Relaxed structures: NaLaMn2O6

In NaLaMn2O6, the spins of the Mn atoms were started parallel, alternating in sign from one plane of Mn to the next, or absent. The atoms, the lattice and the sizes of the moments relaxed in each state.

NaLaMn2O6 (P4/mmm), spins ferromagnetic, unstable to distortion according to a learned potential, relaxed in PBEsol (VASP):
{"group": "P4/mmm", "cell": {"a": 3.746, "c": 7.594}, "sites": [["La", "1a", 0, 0, 0], ["Mn", "2h", 0.5, 0.5, 0.2618], ["Na", "1b", 0, 0, 0.5], ["O", "1c", 0.5, 0.5, 0], ["O", "1d", 0.5, 0.5, 0.5], ["O", "4i", 0, 0.5, 0.234]]}

NaLaMn2O6 (P4/mmm), spins alternating (001) planes, relaxed in PBEsol (VASP):
{"group": "P4/mmm", "cell": {"a": 3.75, "c": 7.504}, "sites": [["La", "1a", 0, 0, 0], ["Mn", "2h", 0.5, 0.5, 0.2644], ["Na", "1b", 0, 0, 0.5], ["O", "1c", 0.5, 0.5, 0], ["O", "1d", 0.5, 0.5, 0.5], ["O", "4i", 0, 0.5, 0.2356]]}

NaLaMn2O6 (P4/mmm), no spin, relaxed in PBEsol (VASP):
{"group": "P4/mmm", "cell": {"a": 3.741, "c": 7.358}, "sites": [["La", "1a", 0, 0, 0], ["Mn", "2h", 0.5, 0.5, 0.2683], ["Na", "1b", 0, 0, 0.5], ["O", "1c", 0.5, 0.5, 0], ["O", "1d", 0.5, 0.5, 0.5], ["O", "4i", 0, 0.5, 0.2387]]}
